Relaxed structures: Rb2AsOF5

In Rb2AsOF5, a fraction x of the Rb atoms was replaced by K. Every composition used one cell of 9 atoms with 2 of these sites, and the atoms and the lattice relaxed.

Rb2AsOF5 (I4mm), relaxed in AM05 (VASP):
{"group": "I4mm", "cell": {"a": 6.01, "c": 9.192}, "sites": [["As", "2a", 0, 0, 0.7617], ["F", "2a", 0, 0, 0.5611], ["F", "8c", 0.2131, 0.2131, 0.7379], ["O", "2a", 0, 0, 0.944], ["Rb", "4b", 0, 0.5, 0.0012]]}

Rb2AsOF5 (I4mm), relaxed in MS-PBEl (VASP):
{"group": "I4mm", "cell": {"a": 6.138, "c": 9.312}, "sites": [["As", "2a", 0, 0, 0.7619], ["F", "2a", 0, 0, 0.5628], ["F", "8c", 0.2102, 0.2102, 0.7383], ["O", "2a", 0, 0, 0.9427], ["Rb", "4b", 0, 0.5, 0.0002]]}

Rb2AsOF5 (I4mm), relaxed in r2SCAN+D4 (our DFT code):
{"group": "I4mm", "cell": {"a": 5.871, "c": 8.938}, "sites": [["As", "2a", 0, 0, 0.2378], ["F", "2a", 0, 0, 0.4415], ["F", "8c", 0.2156, 0.2156, 0.2613], ["O", "2a", 0, 0, 0.0524], ["Rb", "4b", 0, 0.5, 0.001]]}

Rb2AsOF5 (I4mm), relaxed in LDA (CP2K):
{"group": "I4mm", "cell": {"a": 5.764, "c": 8.662}, "sites": [["As", "2a", 0, 0, 0.2365], ["F", "2a", 0, 0, 0.4482], ["F", "8c", 0.2211, 0.2211, 0.2616], ["O", "2a", 0, 0, 0.0454], ["Rb", "4b", 0, 0.5, 0.0013]]}

KRbAsOF5 (Imm2), relaxed in PBEsol (our DFT code):
{"group": "Imm2", "cell": {"a": 5.749, "b": 5.845, "c": 8.942}, "sites": [["As", "2a", 0, 0, 0.2383], ["F", "2a", 0, 0, 0.444], ["F", "8e", 0.2207, 0.2185, 0.2627], ["K", "2b", 0, 0.5, 0.4908], ["O", "2a", 0, 0, 0.0519], ["Rb", "2b", 0, 0.5, 0.0032]]}

KRbAsOF5 (Imm2), relaxed in AM05 (VASP):
{"group": "Imm2", "cell": {"a": 5.848, "b": 5.936, "c": 9.093}, "sites": [["As", "2a", 0, 0, 0.2387], ["F", "2a", 0, 0, 0.4418], ["F", "8e", 0.2179, 0.2161, 0.2629], ["K", "2b", 0, 0.5, 0.4901], ["O", "2a", 0, 0, 0.0543], ["Rb", "2b", 0, 0.5, 0.0024]]}

KRbAsOF5 (Imm2), relaxed in MS-PBEl (VASP):
{"group": "Imm2", "cell": {"a": 5.966, "b": 6.053, "c": 9.188}, "sites": [["As", "2a", 0, 0, 0.2384], ["F", "2a", 0, 0, 0.4403], ["F", "8e", 0.2153, 0.2135, 0.2625], ["K", "2b", 0, 0.5, 0.4923], ["O", "2a", 0, 0, 0.0551], ["Rb", "2b", 0, 0.5, 0.0031]]}

KRbAsOF5 (Imm2), relaxed in r2SCAN+D4 (our DFT code):
{"group": "Imm2", "cell": {"a": 5.689, "b": 5.806, "c": 8.817}, "sites": [["As", "2a", 0, 0, 0.2379], ["F", "2a", 0, 0, 0.4448], ["F", "8e", 0.2216, 0.2184, 0.262], ["K", "2b", 0, 0.5, 0.4933], ["O", "2a", 0, 0, 0.05], ["Rb", "2b", 0, 0.5, 0.0054]]}

KRbAsOF5 (Imm2), relaxed in LDA (CP2K):
{"group": "Imm2", "cell": {"a": 5.574, "b": 5.7, "c": 8.563}, "sites": [["As", "2a", 0, 0, 0.2367], ["F", "2a", 0, 0, 0.4511], ["F", "8e", 0.2274, 0.224, 0.2624], ["K", "2b", 0, 0.5, 0.4927], ["O", "2a", 0, 0, 0.0432], ["Rb", "2b", 0, 0.5, 0.0058]]}

K2AsOF5 (I4mm), relaxed in PBEsol (our DFT code):
{"group": "I4mm", "cell": {"a": 5.663, "c": 8.799}, "sites": [["As", "2a", 0, 0, 0.7617], ["F", "2a", 0, 0, 0.5523], ["F", "8c", 0.2244, 0.2244, 0.7369], ["K", "4b", 0, 0.5, 0.0041], ["O", "2a", 0, 0, 0.9511]]}

K2AsOF5 (I4mm), relaxed in MS-PBEl (VASP):
{"group": "I4mm", "cell": {"a": 5.865, "c": 9.026}, "sites": [["As", "2a", 0, 0, 0.2384], ["F", "2a", 0, 0, 0.4442], ["F", "8c", 0.2193, 0.2193, 0.2629], ["K", "4b", 0, 0.5, 0.4966], ["O", "2a", 0, 0, 0.0518]]}

K2AsOF5 (I4mm), relaxed in r2SCAN+D4 (our DFT code):
{"group": "I4mm", "cell": {"a": 5.601, "c": 8.643}, "sites": [["As", "2a", 0, 0, 0.2378], ["F", "2a", 0, 0, 0.4492], ["F", "8c", 0.2253, 0.2253, 0.2622], ["K", "4b", 0, 0.5, 0.4986], ["O", "2a", 0, 0, 0.0461]]}

K2AsOF5 (I4mm), relaxed in LDA (CP2K):
{"group": "I4mm", "cell": {"a": 5.492, "c": 8.4}, "sites": [["As", "2a", 0, 0, 0.2366], ["F", "2a", 0, 0, 0.4557], ["F", "8c", 0.2312, 0.2312, 0.2626], ["K", "4b", 0, 0.5, 0.4986], ["O", "2a", 0, 0, 0.0394]]}
